Mg10SSe8Te (Cm)

This crystal was built from Zn10SSe8Te (Cm; itself made from Zn5Se4Te by substitution) by replacing Zn by Mg.

Method
We optimised the atoms and lattice with plane-wave PBEsol in VASP, keeping the symmetry. For comparison we relaxed it with the machine-learned potential PET-MAD-S 1.6.

Computing times, on virtual CPUs of a shared server
Method | k-points | One run
PBEsol (VASP) | 5×3×5 | 3.5 min on 2 CPUs
PET-MAD-S 1.6 | n/a | under 1 s on 1 CPU
One run is the wall time to compute the 20-atom cell from scratch, at fixed geometry with those k-points, plus any analysis of its bands, orbitals and charges, which differs between methods.

Spin-orbit coupling is left out of the properties listed below, though the crystal holds Te. The formation energy's elemental references include the S8 molecule.

Properties
Band gap (eV): PBEsol gives 1.80
Formation energy (eV/atom): PBEsol gives −1.186, PET-MAD-S 1.6 gives −1.443
Volume per atom (Å³): PBEsol gives 26.40, PET-MAD-S 1.6 gives 26.64
Bulk modulus (GPa): PET-MAD-S 1.6 gives 47

In PBEsol the gap is nearly direct; the valence edge is mainly Te p; the conduction edge is mainly Se s and Mg s.

Stability
At 0 K, PET-MAD-S 1.6 finds no imaginary vibration in a supercell of 40 atoms.

Structure
The crystal is monoclinic, Cm (No. 8), with a = 29.941 Å, b = 4.216 Å, c = 8.448 Å, β = 98.1°. Its sites are S 2a (0.2502, 0, 0.875); Mg 2a (0.8078, 0, 0.405), 2a (0.1984, 0, 0.077), 2a (0.6018, 0, 0.302), 2a (0.0014, 0, 0.004), 2a (0.4002, 0, 0.194), 2a (0.7957, 0, 0.897), 2a (0.1988, 0, 0.621), 2a (0.5968, 0, 0.797), 2a (0.9987, 0, 0.495), 2a (0.4013, 0, 0.707); Se 2a (0.6485, 0, 0.066), 2a (0.0515, 0, 0.278), 2a (0.4484, 0, 0.472), 2a (0.8507, 0, 0.164), 2a (0.6492, 0, 0.583), 2a (0.0477, 0, 0.771), 2a (0.4522, 0, 0.978), 2a (0.8514, 0, 0.688); Te 2a (0.2494, 0, 0.374).